Relaxed structures: B3N2P

A uniaxial stress strained B3N2P along [100]. Positive strain is tensile. Indices refer to the conventional cell of the ordered crystal (Imm2). The atoms and the rest of the lattice relaxed, so that the only stress is the imposed one.

B3N2P (Imm2), -1.6% uniaxial strain along [100], relaxed in r2SCAN (VASP):
{"group": "Imm2", "cell": {"a": 2.743, "b": 8.425, "c": 3.96}, "sites": [["B", "2b", 0, 0.5, 0.9405], ["B", "4d", 0, 0.1863, 0.0256], ["N", "4d", 0, 0.3272, 0.7545], ["P", "2a", 0, 0, 0.7492]]}

B3N2P (Imm2), -1.6% uniaxial strain along [100], relaxed in LDA (Quantum ESPRESSO):
{"group": "Imm2", "cell": {"a": 2.709, "b": 8.347, "c": 3.929}, "sites": [["B", "2b", 0, 0.5, 0.9363], ["B", "4d", 0, 0.1872, 0.0275], ["N", "4d", 0, 0.3272, 0.7543], ["P", "2a", 0, 0, 0.75]]}

B3N2P (Imm2), -0.8% uniaxial strain along [100], relaxed in r2SCAN (VASP):
{"group": "Imm2", "cell": {"a": 2.765, "b": 8.424, "c": 3.954}, "sites": [["B", "2b", 0, 0.5, 0.9412], ["B", "4d", 0, 0.1864, 0.0253], ["N", "4d", 0, 0.3273, 0.7546], ["P", "2a", 0, 0, 0.7489]]}

B3N2P (Imm2), -0.8% uniaxial strain along [100], relaxed in LDA (Quantum ESPRESSO):
{"group": "Imm2", "cell": {"a": 2.731, "b": 8.346, "c": 3.922}, "sites": [["B", "2b", 0, 0.5, 0.063], ["B", "4d", 0, 0.1872, 0.9727], ["N", "4d", 0, 0.3272, 0.2457], ["P", "2a", 0, 0, 0.2504]]}

B3N2P (Imm2), +0.8% uniaxial strain along [100], relaxed in r2SCAN (VASP):
{"group": "Imm2", "cell": {"a": 2.81, "b": 8.42, "c": 3.942}, "sites": [["B", "2b", 0, 0.5, 0.9427], ["B", "4d", 0, 0.1865, 0.0246], ["N", "4d", 0, 0.3274, 0.7549], ["P", "2a", 0, 0, 0.7484]]}

B3N2P (Imm2), +0.8% uniaxial strain along [100], relaxed in LDA (Quantum ESPRESSO):
{"group": "Imm2", "cell": {"a": 2.775, "b": 8.343, "c": 3.909}, "sites": [["B", "2b", 0, 0.5, 0.0616], ["B", "4d", 0, 0.1873, 0.9731], ["N", "4d", 0, 0.3273, 0.2456], ["P", "2a", 0, 0, 0.251]]}

B3N2P (Imm2), +1.6% uniaxial strain along [100], relaxed in r2SCAN (VASP):
{"group": "Imm2", "cell": {"a": 2.832, "b": 8.419, "c": 3.936}, "sites": [["B", "2b", 0, 0.5, 0.0566], ["B", "4d", 0, 0.1866, 0.9758], ["N", "4d", 0, 0.3275, 0.245], ["P", "2a", 0, 0, 0.2519]]}

B3N2P (Imm2), +1.6% uniaxial strain along [100], relaxed in LDA (Quantum ESPRESSO):
{"group": "Imm2", "cell": {"a": 2.797, "b": 8.342, "c": 3.903}, "sites": [["B", "2b", 0, 0.5, 0.0609], ["B", "4d", 0, 0.1874, 0.9733], ["N", "4d", 0, 0.3274, 0.2456], ["P", "2a", 0, 0, 0.2513]]}

B3N2P (Imm2), +1.6% uniaxial strain along [100], other dimensions held, relaxed in r2SCAN (VASP):
{"group": "Imm2", "cell": {"a": 2.832, "b": 8.422, "c": 3.948}, "sites": [["B", "2b", 0, 0.5, 0.0565], ["B", "4d", 0, 0.1866, 0.9758], ["N", "4d", 0, 0.3275, 0.2449], ["P", "2a", 0, 0, 0.2519]]}

B3N2P (Imm2), +1.6% uniaxial strain along [100], other dimensions held, relaxed in LDA (Quantum ESPRESSO):
{"group": "Imm2", "cell": {"a": 2.797, "b": 8.344, "c": 3.916}, "sites": [["B", "2b", 0, 0.5, 0.0608], ["B", "4d", 0, 0.1873, 0.9734], ["N", "4d", 0, 0.3274, 0.2455], ["P", "2a", 0, 0, 0.2514]]}
